Computed properties of Au2PdNiSi4 (Pm)

This crystal was derived from Pt2PdNiSi4 (Pm; itself made from NiSi by substitution) by replacing Pt by Au.

How was it computed?
VASP relaxed the cell in PBEsol, with PBE PAW potentials (Si, Ni, Pd, Au), a 450 eV cutoff, Gaussian smearing of 0.1 eV. A copy was also relaxed with the machine-learned potential MACE-MPA-0.

Computing times, on virtual CPUs of a shared server
Method | k-points | One run
PBEsol (VASP) | 7×11×6 | 2 min on 2 CPUs
SCAN (VASP) | 7×11×6 | 3.3 min on 6 CPUs
MACE-MPA-0 | n/a | under 1 s on 1 CPU
One run is the wall time to compute the 8-atom cell from scratch, at fixed geometry with those k-points, plus any analysis of its bands, orbitals and charges, which differs between methods.

The density of states is a broadened average over interpolated bands, and can be 20% or more from the value at the Fermi level itself. The properties listed below are for a state with no moment on Ni.

What does the calculation predict?
Property | Method and value
Formation energy (eV/atom) | PBEsol gives −0.240, MACE-MPA-0 gives −0.181
Volume per atom (Å³) | PBEsol gives 14.93, MACE-MPA-0 gives 15.13
Bulk modulus (GPa) | MACE-MPA-0 gives 120
Density of states at E_F (states/eV per atom) | PBEsol gives 0.37

It has no band gap in PBEsol.

What is known of its stability?
At 0 K, MACE-MPA-0 finds no imaginary vibration in a supercell of 16 atoms.

Where are the atoms?
The crystal is monoclinic, Pm (No. 6), with a = 5.593 Å, b = 3.526 Å, c = 6.055 Å, β = 90.1°. Its sites are Si 1b (0.845, 1/2, 0.546), 1a (0.155, 0, 0.397), 1b (0.322, 1/2, 0.942), 1a (0.699, 0, 0.109); Ni 1b (0.998, 1/2, 0.189); Pd 1b (0.491, 1/2, 0.311); Au 1a (0.494, 0, 0.687), 1a (0.996, 0, 0.818).